Relaxed structures: Ba2TiSnO6

A uniaxial stress strained Ba2TiSnO6 along [001]. Positive strain is tensile. The atoms and the rest of the lattice relaxed, so that the only stress is the imposed one.

Ba2TiSnO6 (P4/mmm), -1% uniaxial strain along [001], relaxed in r2SCAN (VASP):
{"group": "P4/mmm", "cell": {"a": 5.758, "c": 4.038}, "sites": [["Ba", "2f", 0, 0.5, 0], ["O", "1a", 0, 0, 0], ["O", "1c", 0.5, 0.5, 0], ["O", "4k", 0.2438, 0.2438, 0.5], ["Sn", "1d", 0.5, 0.5, 0.5], ["Ti", "1b", 0, 0, 0.5]]}

Ba2TiSnO6 (P4/mmm), -1% uniaxial strain along [001], relaxed in PBEsol (VASP):
{"group": "P4/mmm", "cell": {"a": 5.731, "c": 4.021}, "sites": [["Ba", "2f", 0, 0.5, 0], ["O", "1a", 0, 0, 0], ["O", "1c", 0.5, 0.5, 0], ["O", "4k", 0.2431, 0.2431, 0.5], ["Sn", "1d", 0.5, 0.5, 0.5], ["Ti", "1b", 0, 0, 0.5]]}

Ba2TiSnO6 (P4/mmm), +1% uniaxial strain along [001], relaxed in r2SCAN (VASP):
{"group": "P4/mmm", "cell": {"a": 5.73, "c": 4.12}, "sites": [["Ba", "2f", 0, 0.5, 0], ["O", "1a", 0, 0, 0], ["O", "1c", 0.5, 0.5, 0], ["O", "4k", 0.2437, 0.2437, 0.5], ["Sn", "1d", 0.5, 0.5, 0.5], ["Ti", "1b", 0, 0, 0.5]]}

Ba2TiSnO6 (P4/mmm), +1% uniaxial strain along [001], relaxed in PBEsol (VASP):
{"group": "P4/mmm", "cell": {"a": 5.702, "c": 4.102}, "sites": [["Ba", "2f", 0, 0.5, 0], ["O", "1a", 0, 0, 0], ["O", "1c", 0.5, 0.5, 0], ["O", "4k", 0.2431, 0.2431, 0.5], ["Sn", "1d", 0.5, 0.5, 0.5], ["Ti", "1b", 0, 0, 0.5]]}

Ba2TiSnO6 (P4/mmm), +2% uniaxial strain along [001], relaxed in r2SCAN (VASP):
{"group": "P4/mmm", "cell": {"a": 5.716, "c": 4.16}, "sites": [["Ba", "2f", 0, 0.5, 0], ["O", "1a", 0, 0, 0], ["O", "1c", 0.5, 0.5, 0], ["O", "4k", 0.2437, 0.2437, 0.5], ["Sn", "1d", 0.5, 0.5, 0.5], ["Ti", "1b", 0, 0, 0.5]]}

Ba2TiSnO6 (P4/mmm), +2% uniaxial strain along [001], relaxed in PBEsol (VASP):
{"group": "P4/mmm", "cell": {"a": 5.689, "c": 4.143}, "sites": [["Ba", "2f", 0, 0.5, 0], ["O", "1a", 0, 0, 0], ["O", "1c", 0.5, 0.5, 0], ["O", "4k", 0.243, 0.243, 0.5], ["Sn", "1d", 0.5, 0.5, 0.5], ["Ti", "1b", 0, 0, 0.5]]}

Ba2TiSnO6 (P4/mmm), +2% uniaxial strain along [001], other dimensions held, relaxed in r2SCAN (VASP):
{"group": "P4/mmm", "cell": {"a": 5.744, "c": 4.16}, "sites": [["Ba", "2f", 0, 0.5, 0], ["O", "1a", 0, 0, 0], ["O", "1c", 0.5, 0.5, 0], ["O", "4k", 0.2437, 0.2437, 0.5], ["Sn", "1d", 0.5, 0.5, 0.5], ["Ti", "1b", 0, 0, 0.5]]}

Ba2TiSnO6 (P4/mmm), +2% uniaxial strain along [001], other dimensions held, relaxed in PBEsol (VASP):
{"group": "P4/mmm", "cell": {"a": 5.716, "c": 4.143}, "sites": [["Ba", "2f", 0, 0.5, 0], ["O", "1a", 0, 0, 0], ["O", "1c", 0.5, 0.5, 0], ["O", "4k", 0.243, 0.243, 0.5], ["Sn", "1d", 0.5, 0.5, 0.5], ["Ti", "1b", 0, 0, 0.5]]}
